Relaxed structures: CoCuAl

In CoCuAl, one Cu atom in 8 was replaced by Zn or Ag. All runs used one cell of 24 atoms, in which the atoms and the lattice relaxed.

Ag substituting for Cu in CoCuAl (F-43m), 1 in 8, spin-polarized, relaxed in PBEsol (Quantum ESPRESSO):
{"group": "F-43m", "cell": {"a": 11.03}, "sites": [["Ag", "4b", 0, 0, 0.5], ["Al", "16e", 0.1242, 0.1242, 0.1242], ["Al", "16e", 0.1317, 0.1317, 0.6317], ["Co", "16e", 0.1247, 0.1247, 0.8753], ["Co", "16e", 0.1322, 0.1322, 0.3678], ["Cu", "4a", 0, 0, 0], ["Cu", "24g", 0.0004, 0.25, 0.25]]}
